Crystal record: Ni2InGe (Fm-3m)

This crystal was built from Ni2ZnGe (Fm-3m) by replacing Zn by In.

We optimised the atoms and lattice with plane-wave PBEsol in VASP, keeping the symmetry. For comparison we relaxed it with the machine-learned potential MACE-MPA-0, r2SCAN (VASP) and RPBE (Quantum ESPRESSO).

Computing times, on virtual CPUs of a shared server
Method | k-points | One run
PBEsol (VASP) | 11×11×11 | not given
RPBE (Quantum ESPRESSO) | 11×11×11 | 2.9 min on 1 CPU
r2SCAN (VASP) | 11×11×11 | not given
MACE-MPA-0 | n/a | 1 s on 1 CPU
One run is the wall time to compute the 4-atom cell from scratch, at fixed geometry with those k-points, plus any analysis of its bands, orbitals and charges, which differs between methods.

A machine-learned potential finds that this structure, once disturbed, distorts and gains at least 134 meV per atom. The density of states is a broadened average over interpolated bands, and can be 20% or more from the value at the Fermi level itself. The properties listed below are for a state with no moment on Ni. The Fermi velocity is from interpolated bands, which at times puts it 10 to 20% too low.

data_Ni2InGe
_symmetry_space_group_name_H-M 'Fm-3m'
_symmetry_Int_Tables_number 225
_cell_length_a 6.039
_cell_length_b 6.039
_cell_length_c 6.039
_cell_angle_alpha 90
_cell_angle_beta 90
_cell_angle_gamma 90
loop_
_atom_site_label
_atom_site_fract_x
_atom_site_fract_y
_atom_site_fract_z
Ni1 0.25 0.25 0.25
In1 0 0 0
Ge1 0 0 0.5

Property | PBEsol | MACE-MPA-0 | r2SCAN | RPBE
Formation energy (eV/atom) | −0.097 | −0.029 | n/a | −0.009
Volume per atom (Å³) | 13.76 | 14.52 | 13.89 | 14.88
Density of states at E_F (states/eV per atom) | 0.39 | n/a | 0.36 | 0.43
Highest phonon at Γ (cm⁻¹) | 190 | 167 | n/a | n/a
Mean Fermi velocity (10⁵ m/s) | 6.1 | n/a | 6.7 | 5.6

It has no band gap in PBEsol, and the states at the Fermi level are mainly Ni d.

At 0 K, PBEsol finds it unstable against strain.